Monoclinic Cu6Pd2Sn3 from first principles

This crystal was derived from Ag8Sn3 (C2/m) by replacing Ag by Pd, then replacing 75% of the Pd by Cu in an ordered pattern.

r2SCAN: meta-GGA DFT, gave the structure
HSE06: hybrid DFT, relaxed for itself
PBEsol: plane-wave DFT, relaxed for itself
PET-OMat-S: machine-learned potential, relaxed for itself

Computing times, on virtual CPUs of a shared AMD EPYC server
Method | k-points | One run
r2SCAN | 9×9×3 | 2 min on 1 CPU
PBEsol | 9×9×3 | 84 s on 1 CPU
r2SCAN+rVV10 | 9×9×3 | 72 s on 1 CPU
HSE06 | 9×9×3 | 85 s on 8 CPUs
PET-OMat-S | n/a | under 1 s on 1 CPU
One run is the wall time to compute the 11-atom cell from scratch, at fixed geometry with those k-points, plus any analysis of its bands, orbitals and charges, which differs between methods.

HSE06 tends to make a metal's bands too wide and its moments too large, so a GGA is often nearer to measurement. The density of states is a broadened average over interpolated bands, and can be 20% or more from the value at the Fermi level itself.

Formation energy (eV/atom): r2SCAN gives −0.080, HSE06 gives −0.206, PBEsol gives −0.131, PET-OMat-S gives −0.115
Volume per atom (Å³): r2SCAN gives 14.83, HSE06 gives 15.13, PBEsol gives 14.59, PET-OMat-S gives 15.32
Bulk modulus (GPa): PET-OMat-S gives 109
Density of states within 0.4 eV of E_F (states/eV per atom): r2SCAN gives 0.28, HSE06 gives 0.24, PBEsol gives 0.29

It has no band gap in r2SCAN. It has none in HSE06 either.

At 0 K, PET-OMat-S finds no imaginary vibration in a supercell of 44 atoms. Its r2SCAN energy of mixing from Pd8Sn3 and Cu8Sn3 in the C2/m structure is −37 meV/atom.

The crystal is monoclinic (C2/m). Its primitive cell in POSCAR format:
Cu6Pd2Sn3
1.0
4.3455 -1.9474 0.146
4.3455 1.9474 0.146
-2.8912 0 9.5441
Cu Pd Sn
6 2 3
Direct
0.1759 0.1759 0.2761
0.8241 0.8241 0.7239
0.2754 0.2754 0.9158
0.7246 0.7246 0.0842
0.3632 0.3632 0.5435
0.6368 0.6368 0.4565
0.4565 0.4565 0.1843
0.5435 0.5435 0.8157
0 0 0
0.1093 0.1093 0.6469
0.8907 0.8907 0.3531